Cubic ScHfIr4 from first principles

This crystal was derived from ScZrCo4 (F-43m; itself made from ScIr2 by substitution) by replacing Zr by Hf, then replacing Co by Ir.

The geometry is from PBEsol (GPAW, 650 eV cutoff) under symmetry constraints. Values from the machine-learned potential PET-OMat-S and SCAN (VASP) follow a separate relaxation.

Computing times, on virtual CPUs of a shared server
Method | k-points | One run
PBEsol (GPAW) | 9×9×9 | 1.8 min on 2 CPUs
SCAN (VASP) | 9×9×9 | not given
PET-OMat-S | n/a | under 1 s on 1 CPU
One run is the wall time to compute the 6-atom cell from scratch, at fixed geometry with those k-points, plus any analysis of its bands, orbitals and charges, which differs between methods.

A machine-learned potential finds that this structure, once disturbed, distorts and gains at least 34 meV per atom. The density of states is a broadened average over interpolated bands, and can be 20% or more from the value at the Fermi level itself.

Property | Method and value
Formation energy (eV/atom) | PBEsol gives −0.682, PET-OMat-S gives −0.710
Volume per atom (Å³) | PBEsol gives 16.34, PET-OMat-S gives 16.86, SCAN gives 15.91
Bulk modulus (GPa) | PET-OMat-S gives 231
Density of states at E_F (states/eV per atom) | PBEsol gives 0.70, SCAN gives 0.61

It has no band gap in PBEsol, and the states at the Fermi level are mainly Ir d.

At 0 K, PET-OMat-S finds it unstable, with imaginary vibration at the zone centre (down to 72i cm⁻¹).

The crystal is cubic (F-43m). Its primitive cell in extended XYZ format, in Å:
6
Lattice="-3.6597 0 -3.6597 0 -3.6597 -3.6597 -3.6597 -3.6597 0" pbc="T T T"
Sc -1.83 -1.83 -1.83
Ir -4.573 -2.747 -2.747
Ir -4.573 -4.573 -4.573
Ir -2.747 -2.747 -4.573
Ir -2.747 -4.573 -2.747
Hf 0 0 0